Relaxed structures: Mg2Sn

In Mg2Sn, every Sn atom was replaced by Si, Ge or Pb. Each began in the structure of Mg2Sn, and the atoms and the lattice relaxed within its symmetry.

Mg2Sn (Fm-3m), relaxed in PBE (VASP):
{"group": "Fm-3m", "cell": {"a": 6.826}, "sites": [["Mg", "8c", 0.25, 0.25, 0.25], ["Sn", "4a", 0, 0, 0]]}

Mg2Pb (Fm-3m), relaxed in PBE (VASP):
{"group": "Fm-3m", "cell": {"a": 6.948}, "sites": [["Mg", "8c", 0.25, 0.25, 0.25], ["Pb", "4a", 0, 0, 0]]}

Mg2Pb (Fm-3m), held on the lattice of Mg2Sn, relaxed in PBE (VASP):
{"group": "Fm-3m", "cell": {"a": 6.826}, "sites": [["Mg", "8c", 0.25, 0.25, 0.25], ["Pb", "4a", 0, 0, 0]]}

Mg2Pb (Fm-3m), held on the lattice of Mg2Sn, relaxed in r2SCAN (VASP):
{"group": "Fm-3m", "cell": {"a": 6.768}, "sites": [["Mg", "8c", 0.25, 0.25, 0.25], ["Pb", "4a", 0, 0, 0]]}

Mg2Pb (Fm-3m), held on the lattice of Mg2Sn, relaxed in LDA (SIESTA):
{"group": "Fm-3m", "cell": {"a": 6.692}, "sites": [["Mg", "8c", 0.25, 0.25, 0.25], ["Pb", "4a", 0, 0, 0]]}
